Relaxed structures: Ir3Si

In Ir3Si, a fraction x of the Si atoms was replaced by Ge. Every composition used one cell of 8 atoms with 2 of these sites, and the atoms and the lattice relaxed.

Ir3Si (I4/mcm), relaxed in vdW-DF3-opt2 (Quantum ESPRESSO):
{"group": "I4/mcm", "cell": {"a": 5.256, "c": 8.019}, "sites": [["Ir", "4a", 0, 0, 0.25], ["Ir", "8h", 0.1847, 0.3153, 0.5], ["Si", "4b", 0, 0.5, 0.25]]}

Ir3Si (I4/mcm), relaxed in WC (GPAW):
{"group": "I4/mcm", "cell": {"a": 5.237, "c": 7.99}, "sites": [["Ir", "4a", 0, 0, 0.25], ["Ir", "8h", 0.1849, 0.3151, 0.5], ["Si", "4b", 0, 0.5, 0.25]]}

Ir3Si (I4/mcm), relaxed in rSCAN (VASP):
{"group": "I4/mcm", "cell": {"a": 5.256, "c": 7.993}, "sites": [["Ir", "4a", 0, 0, 0.25], ["Ir", "8h", 0.1836, 0.3164, 0.5], ["Si", "4b", 0, 0.5, 0.25]]}

Ir6SiGe (I-42m), relaxed in PBEsol (our DFT code):
{"group": "I-42m", "cell": {"a": 5.242, "c": 8.07}, "sites": [["Ge", "2b", 0, 0, 0.5], ["Ir", "4c", 0, 0.5, 0], ["Ir", "8i", 0.1866, 0.1866, 0.246], ["Si", "2a", 0, 0, 0]]}

Ir6SiGe (I-42m), relaxed in vdW-DF3-opt2 (Quantum ESPRESSO):
{"group": "I-42m", "cell": {"a": 5.275, "c": 8.116}, "sites": [["Ge", "2b", 0, 0, 0.5], ["Ir", "4c", 0, 0.5, 0], ["Ir", "8i", 0.1861, 0.1861, 0.2461], ["Si", "2a", 0, 0, 0]]}

Ir6SiGe (I-42m), relaxed in WC (GPAW):
{"group": "I-42m", "cell": {"a": 5.256, "c": 8.088}, "sites": [["Ge", "2b", 0, 0, 0.5], ["Ir", "4c", 0, 0.5, 0], ["Ir", "8i", 0.1864, 0.1864, 0.246], ["Si", "2a", 0, 0, 0]]}

Ir6SiGe (I-42m), relaxed in rSCAN (VASP):
{"group": "I-42m", "cell": {"a": 5.273, "c": 8.097}, "sites": [["Ge", "2b", 0, 0, 0.5], ["Ir", "4c", 0, 0.5, 0], ["Ir", "8i", 0.1853, 0.1853, 0.2458], ["Si", "2a", 0, 0, 0]]}

Ir6SiGe (I-42m), relaxed in HSE06 (our DFT code):
{"group": "I-42m", "cell": {"a": 5.234, "c": 8.061}, "sites": [["Ge", "2b", 0, 0, 0.5], ["Ir", "4c", 0, 0.5, 0], ["Ir", "8i", 0.1854, 0.1854, 0.2463], ["Si", "2a", 0, 0, 0]]}

Ir3Ge (I4/mcm), relaxed in vdW-DF3-opt2 (Quantum ESPRESSO):
{"group": "I4/mcm", "cell": {"a": 5.293, "c": 8.211}, "sites": [["Ge", "4b", 0, 0.5, 0.25], ["Ir", "4a", 0, 0, 0.25], ["Ir", "8h", 0.1879, 0.3121, 0.5]]}

Ir3Ge (I4/mcm), relaxed in rSCAN (VASP):
{"group": "I4/mcm", "cell": {"a": 5.29, "c": 8.2}, "sites": [["Ge", "4b", 0, 0.5, 0.25], ["Ir", "4a", 0, 0, 0.25], ["Ir", "8h", 0.1872, 0.3128, 0.5]]}
